Relaxed structures: CaSi

One point defect at a time was put into CaSi: N interstitial; O interstitial. The perfect cell has 32 atoms. Its lattice was held, and the atoms relaxed.

A neutral N interstitial in CaSi (Cmcm), 32-atom cell, relaxed in PBEsol (VASP):
33
Lattice="-4.479 0 -7.7309 4.479 0 -7.7309 -4.479 -10.6614 0" pbc="T T T"
Ca -2.275 -6.77 -12.558
Ca -0.021 -1.463 -12.545
Si -4.526 -5.983 -10.655
Si 2.221 -0.796 -10.665
Ca -4.454 -9.108 -10.559
Si -0.037 -6.039 -10.622
Ca -2.274 -3.812 -10.619
Si -2.253 -0.694 -10.616
Si -2.089 -10.05 -8.688
Si -6.781 -9.899 -8.688
N -3.245 -8.788 -8.688
Ca -6.739 -6.781 -8.688
Ca -2.327 -6.762 -8.688
Si -0.024 -4.569 -8.688
Si -4.527 -4.538 -8.688
Ca -0.01 -1.463 -8.688
Ca -4.484 -1.45 -8.688
Ca -4.454 -9.108 -6.816
Si -0.037 -6.039 -6.753
Ca -2.274 -3.812 -6.757
Ca 2.207 -3.816 -6.758
Si -2.253 -0.694 -6.76
Ca -0.002 -9.148 -6.73
Si -4.526 -5.983 -6.721
Si 2.221 -0.796 -6.71
Si -6.72 -9.905 -4.823
Si -2.241 -9.905 -4.821
Ca -2.275 -6.77 -4.817
Si -4.52 -4.535 -4.801
Si -0.041 -4.535 -4.843
Ca -0.021 -1.463 -4.83
Ca -4.481 -9.148 -2.914
Ca -2.272 -3.816 -2.887

A neutral O interstitial in CaSi (Cmcm), 32-atom cell, relaxed in PBEsol (VASP):
33
Lattice="-4.479 0 -7.7309 4.479 0 -7.7309 -4.479 -10.6614 0" pbc="T T T"
Ca -2.263 -6.821 -12.585
Ca -0.019 -1.503 -12.585
Si -4.513 -6.05 -10.679
Si -0.03 -6.093 -10.656
Si -2.246 -0.762 -10.657
Ca -4.49 -9.168 -10.602
Ca -2.262 -3.866 -10.648
Si 2.199 -0.784 -10.647
Si -6.753 -9.966 -8.715
Si -2.071 -10.023 -8.715
O -3.305 -8.828 -8.715
Ca -6.745 -6.823 -8.715
Ca -2.301 -6.835 -8.715
Si -4.51 -4.601 -8.715
Si -0.018 -4.629 -8.715
Ca -0.025 -1.556 -8.715
Ca -4.439 -1.534 -8.715
Ca -4.49 -9.168 -6.827
Ca 0.043 -9.185 -6.757
Si -4.513 -6.05 -6.751
Si -0.03 -6.093 -6.774
Ca -2.262 -3.866 -6.781
Ca 2.216 -3.859 -6.787
Si -2.246 -0.762 -6.773
Si 2.199 -0.784 -6.783
Si -2.229 -9.941 -4.858
Si -0.028 -4.585 -4.86
Si -6.708 -9.941 -4.84
Ca -2.263 -6.821 -4.845
Si -4.507 -4.585 -4.839
Ca -0.019 -1.503 -4.845
Ca -4.436 -9.185 -2.942
Ca -2.263 -3.859 -2.912
